Relaxed structures: YZn

In YZn, every Y atom was replaced by Mn, Ba or La. Each began in the structure of YZn, and the atoms and the lattice relaxed within its symmetry.

YZn (Pm-3m), relaxed in PBE (VASP):
{"group": "Pm-3m", "cell": {"a": 3.58}, "sites": [["Y", "1a", 0, 0, 0], ["Zn", "1b", 0.5, 0.5, 0.5]]}

MnZn (Pm-3m), spin-polarized, not the ground state, relaxed in PBE (VASP):
{"group": "Pm-3m", "cell": {"a": 2.999}, "sites": [["Mn", "1a", 0, 0, 0], ["Zn", "1b", 0.5, 0.5, 0.5]]}

BaZn (Pm-3m), relaxed in PBE (VASP):
{"group": "Pm-3m", "cell": {"a": 4.105}, "sites": [["Ba", "1a", 0, 0, 0], ["Zn", "1b", 0.5, 0.5, 0.5]]}

BaZn (Pm-3m), relaxed in r2SCAN (GPAW):
{"group": "Pm-3m", "cell": {"a": 4.096}, "sites": [["Ba", "1a", 0, 0, 0], ["Zn", "1b", 0.5, 0.5, 0.5]]}

LaZn (Pm-3m), held on the lattice of YZn, relaxed in PBE (VASP):
{"group": "Pm-3m", "cell": {"a": 3.58}, "sites": [["La", "1a", 0, 0, 0], ["Zn", "1b", 0.5, 0.5, 0.5]]}

LaZn (Pm-3m), held on the lattice of YZn, relaxed in r2SCAN (GPAW):
{"group": "Pm-3m", "cell": {"a": 3.565}, "sites": [["La", "1a", 0, 0, 0], ["Zn", "1b", 0.5, 0.5, 0.5]]}
